Computed properties of Sc4Pt4Bi3Sb (P-43m)

Sc4Pt4Bi3Sb was built from ScPtSb (F-43m) by replacing 75% of the Sb by Bi in an ordered pattern.

Method
Structure relaxed by r2SCAN in the program VASP. Also run on that structure: the hybrid r2SCANh (VASP). Relaxed separately: PBEsol (VASP).

Computing times, on virtual CPUs of a shared Intel Xeon server
Method | k-points | One run
r2SCAN (VASP) | 5×5×5 | 5 min on 1 CPU
PBEsol (VASP) | 5×5×5 | 2.9 min on 1 CPU
SCAN (VASP) | 5×5×5 | 8.9 min on 1 CPU
HSE06 (VASP) | 3×3×3 | 4.7 min on 16 CPUs
r2SCANh (VASP) | 3×3×3 | 3.8 min on 16 CPUs
One run is the wall time to compute the 12-atom cell from scratch, at fixed geometry with those k-points, plus any analysis of its bands, orbitals and charges, which differs between methods.

Spin-orbit coupling is left out of the properties listed below, though the crystal holds Bi, Pt and Sb. The thermal expansion is from quasi-harmonic theory to first order, for the perfect crystal. Against 74 measured crystals, r2SCAN's mean coefficient was typically 10% off, and one time in ten 30% or more. PBEsol's was no worse, at 9% and 21%. The phonons were computed in supercells, with k-meshes of their own. The learned potential's expansion is only a rough guide: typically 10% off PBEsol's, and at times a third or more. The heat capacity is that of harmonic phonons and any free electrons at the static lattice, with the work of expansion. Against 65 measured crystals, the heat capacity in r2SCAN or PBEsol was typically 1.5% off, and one time in ten 5% or more. r2SCANh is a global hybrid on r2SCAN. A review of the runs doubts the band gap from r2SCANh (VASP), as the k-mesh, or the interpolation on it, may be too coarse.

Structure
The crystal is cubic, P-43m (No. 215), with a = 6.460 Å. Its sites are Sc 3d (0, 0, 1/2), 1b (1/2, 1/2, 1/2); Bi 3c (0, 1/2, 1/2); Sb 1a (0, 0, 0); Pt 4e (0.245, 0.245, 0.755).

Stability
At 0 K, r2SCAN finds no imaginary vibration at the zone centre.

Properties
Property | r2SCAN | r2SCANh | PBEsol
Band gap (eV) | 0.00 | 0.16 | 0.00
Formation energy (eV/atom) | −1.128 | n/a | −1.015
Volume per atom (Å³) | 22.46 | n/a | 21.99
Mean linear thermal expansion coefficient at 300 K (10⁻⁶/K) | 9.29 | n/a | 9.25
Heat capacity at constant pressure at 300 K (J/(K·mol of atoms)) | 24.2 | n/a | 24.2

It has no band gap in r2SCAN.